Relaxed structures: Ag3Cd

Films of Ag3Cd with (0001) faces were cut to different thicknesses. Each has the bulk's composition, and bare surfaces. The in-plane lattice was held at the bulk's, and all atoms relaxed.

Ag3Cd (P63/mmc), relaxed in PBEsol (VASP):
{"group": "P6_3/mmc", "cell": {"a": 5.784, "c": 4.778}, "sites": [["Ag", "6h", 0.1654, 0.3307, 0.25], ["Cd", "2d", "1/3", "2/3", 0.75]]}

The (0001) surface of Ag3Cd (P63/mmc), 4.8 Å film, relaxed in PBEsol (VASP):
8
Lattice="5.7836 0 0 -2.8918 5.0088 0 0 0 15.3891" pbc="T T F"
Cd 2.892 1.67 6.437
Ag 0 1.67 6.532
Ag -1.445 4.174 6.532
Ag 1.445 4.174 6.532
Ag 1.447 0.835 8.857
Ag 4.337 0.835 8.857
Ag 2.892 3.338 8.857
Cd 0 3.339 8.952

The (0001) surface of Ag3Cd (P63/mmc), 7.2 Å film, relaxed in PBEsol (VASP):
12
Lattice="5.7836 0 0 -2.8918 5.0088 0 0 0 17.7782" pbc="T T F"
Cd 2.892 1.67 6.357
Ag 0 1.665 6.504
Ag -1.45 4.176 6.504
Ag 1.45 4.176 6.504
Ag 1.445 0.834 8.889
Ag 4.339 0.834 8.889
Cd 0 3.339 8.889
Ag 2.892 3.341 8.889
Ag 0 1.665 11.274
Ag -1.45 4.176 11.274
Ag 1.45 4.176 11.274
Cd 2.892 1.67 11.422

The (0001) surface of Ag3Cd (P63/mmc), 9.6 Å film, relaxed in PBEsol (VASP):
16
Lattice="5.7836 0 0 -2.8918 5.0088 0 0 0 20.1674" pbc="T T F"
Cd 2.892 1.67 6.401
Ag 0 1.666 6.534
Ag -1.449 4.176 6.534
Ag 1.449 4.176 6.534
Ag 1.435 0.828 8.887
Ag 4.349 0.828 8.887
Cd 0 3.339 8.912
Ag 2.892 3.352 8.887
Ag 0 1.657 11.28
Cd 2.892 1.67 11.255
Ag -1.457 4.18 11.28
Ag 1.457 4.18 11.28
Ag 1.442 0.833 13.634
Ag 4.341 0.833 13.634
Ag 2.892 3.343 13.634
Cd 0 3.339 13.766
